Relaxed structures: Nb3Mo3AgAl

The amount of Re in Nb3Mo3AgAl was varied, by putting it in place of one Mo atom in cells of 32 and 16 atoms. In each cell the atoms and the lattice relaxed.

Nb3Mo3AgAl (R3), relaxed in PBEsol:
{"group": "R3", "cell": {"a": 7.161, "c": 8.739}, "sites": [["Ag", "3a", 0, 0, 0.4994], ["Al", "3a", 0, 0, 0.9991], ["Mo", "9b", 0.0071, 0.7562, 0.7517], ["Nb", "9b", 0.0781, 0.4109, 0.9155]]}

Nb3Mo3AgAl (R3), relaxed in HSE06:
{"group": "R3", "cell": {"a": 7.203, "c": 8.728}, "sites": [["Ag", "3a", 0, 0, 0.4982], ["Al", "3a", 0, 0, 0.9995], ["Mo", "9b", 0.0098, 0.7569, 0.7518], ["Nb", "9b", 0.0753, 0.4065, 0.9156]]}

Nb3Mo3AgAl (R3), relaxed in HSEsol:
{"group": "R3", "cell": {"a": 7.153, "c": 8.673}, "sites": [["Ag", "3a", 0, 0, 0.4985], ["Al", "3a", 0, 0, 0.9994], ["Mo", "9b", 0.009, 0.7565, 0.7517], ["Nb", "9b", 0.0758, 0.4072, 0.9157]]}

Re substituting for Mo in Nb3Mo3AgAl (R3), 8.33% Re, relaxed in r2SCAN:
32
Lattice="-0.0065 0.0048 8.7776 -7.2131 4.1622 -2.9183 -7.2117 -4.1522 2.9289" pbc="T T T"
Nb -8.134 2.564 -0.737
Mo -2.667 0.548 0.758
Mo -9.886 0.581 0.754
Mo -5.394 2.027 0.756
Ag -10.816 -2.069 1.468
Nb -8.133 -1.595 2.191
Nb -12.576 0.021 2.189
Nb -5.347 0.004 2.19
Nb -8.151 1.621 2.18
Al -3.609 2.077 2.926
Mo -5.38 -2.12 3.669
Mo -9.977 -0.499 3.677
Re -2.755 -0.491 3.686
Mo -6.278 2.636 3.685
Ag -14.419 0.013 4.394
Ag -7.225 0.001 4.38
Nb -8.149 -2.576 5.125
Nb -11.735 0.491 5.121
Nb -4.542 0.495 5.117
Nb -8.975 2.097 5.108
Al -3.611 -2.059 5.837
Mo -6.281 -1.502 6.598
Mo -8.999 -0.047 6.606
Mo -1.795 -0.046 6.588
Mo -6.372 1.575 6.609
Ag -10.819 2.09 7.319
Nb -8.983 -2.079 8.029
Nb -11.755 -0.478 8.047
Nb -4.546 -0.474 8.039
Al -7.223 0.008 8.78
Al -0.006 0.004 8.771
Mo -6.369 -2.576 9.529

Re substituting for Mo in Nb3Mo3AgAl (R3), 8.33% Re, relaxed in PBEsol:
32
Lattice="-0.0064 0.0035 8.7251 -7.1607 4.1323 -2.9015 -7.1593 -4.1225 2.9119" pbc="T T T"
Nb -8.072 2.55 -0.732
Mo -2.655 0.545 0.749
Mo -9.821 0.574 0.746
Mo -5.354 2.02 0.748
Ag -10.737 -2.054 1.461
Nb -8.074 -1.578 2.178
Nb -12.491 0.017 2.178
Nb -5.316 0.003 2.178
Nb -8.086 1.602 2.17
Al -3.584 2.063 2.907
Mo -5.339 -2.099 3.647
Mo -9.897 -0.501 3.654
Re -2.727 -0.493 3.661
Mo -6.24 2.613 3.662
Ag -14.314 0.012 4.372
Ag -7.172 -0.001 4.357
Nb -8.085 -2.561 5.096
Nb -11.651 0.493 5.091
Nb -4.508 0.494 5.087
Nb -8.915 2.077 5.079
Al -3.585 -2.048 5.804
Mo -1.783 -0.042 6.546
Mo -6.242 -1.496 6.557
Mo -8.934 -0.04 6.565
Mo -6.32 1.559 6.566
Ag -10.74 2.076 7.277
Nb -8.923 -2.067 7.983
Nb -11.665 -0.477 8
Nb -4.507 -0.475 7.991
Al -7.17 0.006 8.726
Al -0.007 0.004 8.718
Mo -6.314 -2.561 9.472

Re substituting for Mo in Nb3Mo3AgAl (R3), 8.33% Re, relaxed in HSE06:
32
Lattice="-0.0077 0.0051 8.7245 -7.1925 4.1498 -2.8995 -7.1937 -4.1429 2.9121" pbc="T T T"
Nb -8.112 2.542 -0.735
Al -7.2 0.002 0.007
Mo -2.652 0.549 0.756
Mo -9.856 0.584 0.756
Mo -5.378 2.011 0.758
Nb -8.119 -1.608 2.176
Nb -12.526 0.024 2.176
Nb -5.316 0.004 2.175
Nb -8.142 1.628 2.165
Al -3.601 2.072 2.913
Mo -5.363 -2.124 3.647
Mo -9.959 -0.498 3.659
Re -2.754 -0.483 3.67
Mo -6.257 2.636 3.663
Ag -7.206 0 4.344
Ag -14.379 0.011 4.361
Nb -8.137 -2.563 5.092
Nb -11.707 0.476 5.092
Nb -4.537 0.483 5.088
Nb -8.935 2.095 5.077
Al -3.605 -2.053 5.811
Al -7.199 4.154 5.823
Mo -1.79 -0.055 6.549
Mo -6.261 -1.493 6.562
Mo -8.976 -0.061 6.567
Mo -6.363 1.572 6.571
Ag -10.788 2.081 7.27
Nb -8.947 -2.074 7.978
Nb -11.736 -0.472 7.999
Nb -4.546 -0.464 7.991
Mo -6.36 -2.566 9.478
Ag -10.796 -2.062 10.179

Re substituting for Mo in Nb3Mo3AgAl (R3), 8.33% Re, relaxed in HSEsol:
32
Lattice="-0.0072 0.0054 8.6688 -7.1482 4.124 -2.8812 -7.1471 -4.1138 2.8929" pbc="T T T"
Nb -8.061 2.53 -0.729
Mo -2.635 0.545 0.746
Mo -9.792 0.581 0.746
Mo -5.347 2.002 0.748
Nb -8.064 -1.592 2.165
Nb -12.451 0.027 2.165
Nb -5.286 0.006 2.164
Nb -8.088 1.613 2.156
Al -3.577 2.06 2.893
Mo -5.331 -2.107 3.618
Mo -9.893 -0.49 3.628
Re -2.734 -0.482 3.642
Mo -6.216 2.613 3.639
Ag -14.289 0.011 4.338
Ag -7.161 -0.002 4.322
Nb -8.882 2.081 5.045
Nb -8.085 -2.547 5.065
Nb -11.632 0.478 5.062
Nb -4.508 0.485 5.057
Al -3.581 -2.038 5.771
Al -7.154 4.129 5.784
Mo -6.219 -1.489 6.518
Mo -8.922 -0.052 6.524
Mo -1.782 -0.049 6.506
Mo -6.32 1.561 6.526
Ag -10.721 2.072 7.224
Nb -8.893 -2.058 7.93
Nb -11.66 -0.464 7.95
Nb -4.514 -0.46 7.941
Al -7.16 0.009 8.675
Mo -6.317 -2.547 9.41
Ag -10.727 -2.043 10.115

Re substituting for Mo in Nb3Mo3AgAl (R3), 16.7% Re, relaxed in r2SCAN:
16
Lattice="3.5989 -2.0732 5.8438 -3.6081 -2.0653 5.8521 0.0114 -4.1564 -5.8543" pbc="T T T"
Ag 0.016 -4.151 -1.469
Mo -1.783 -4.202 0.738
Mo 0.849 -2.582 0.749
Mo 0.944 -5.685 0.755
Nb -1.738 -6.222 2.17
Nb 2.671 -4.658 2.188
Nb -0.92 -1.589 2.179
Al -0.001 -4.152 2.919
Re 0.854 -6.719 3.674
Mo -2.671 -3.57 3.665
Mo 1.827 -2.127 3.665
Nb -0.925 -5.726 5.11
Nb 1.841 -4.154 5.087
Nb -0.939 -2.536 5.096
Al 0 -8.286 5.826
Ag -0.006 -4.147 7.303

Re substituting for Mo in Nb3Mo3AgAl (R3), 16.7% Re, relaxed in PBEsol:
16
Lattice="3.5734 -2.0604 5.8085 -3.5835 -2.051 5.8179 0.0132 -4.1271 -5.8187" pbc="T T T"
Ag 0.016 -4.123 -1.458
Mo 0.932 -5.646 0.748
Mo -1.769 -4.167 0.731
Mo 0.849 -2.567 0.741
Nb -1.731 -6.18 2.162
Nb 2.658 -4.627 2.176
Nb -0.911 -1.576 2.168
Al -0.001 -4.122 2.901
Re 0.853 -6.678 3.648
Mo -2.657 -3.548 3.642
Mo 1.816 -2.106 3.641
Nb -0.918 -5.686 5.082
Nb 1.823 -4.128 5.059
Nb -0.928 -2.525 5.069
Al 0 -8.231 5.794
Ag -0.006 -4.119 7.261

Re substituting for Mo in Nb3Mo3AgAl (R3), 16.7% Re, relaxed in HSE06:
16
Lattice="3.5859 -2.0662 5.8123 -3.6032 -2.0598 5.8251 0.0142 -4.144 -5.825" pbc="T T T"
Ag 0.02 -4.141 -1.47
Mo -1.776 -4.197 0.734
Mo 0.837 -2.573 0.748
Mo 0.947 -5.663 0.752
Nb -1.722 -6.201 2.157
Nb 2.649 -4.637 2.176
Nb -0.923 -1.594 2.167
Al -0.007 -4.137 2.91
Mo 1.823 -2.131 3.642
Re 0.841 -6.696 3.66
Mo -2.66 -3.557 3.65
Nb -0.931 -5.715 5.087
Nb 1.846 -4.139 5.058
Nb -0.952 -2.519 5.07
Al -0.008 -8.261 5.803
Ag -0.01 -4.135 7.26

Re substituting for Mo in Nb3Mo3AgAl (R3), 16.7% Re, relaxed in HSEsol:
16
Lattice="3.5615 -2.0525 5.7747 -3.5771 -2.0453 5.7869 0.0141 -4.1161 -5.7873" pbc="T T T"
Ag 0.018 -4.113 -1.46
Mo 0.938 -5.627 0.746
Mo -1.762 -4.166 0.728
Mo 0.833 -2.556 0.74
Nb -1.711 -6.159 2.144
Nb 2.634 -4.605 2.163
Nb -0.915 -1.581 2.154
Al -0.006 -4.109 2.891
Re 0.838 -6.652 3.633
Mo -2.643 -3.535 3.625
Mo 1.812 -2.113 3.618
Nb 1.831 -4.112 5.027
Nb -0.942 -2.504 5.039
Nb -0.925 -5.675 5.055
Al -0.007 -8.204 5.765
Ag -0.009 -4.107 7.214
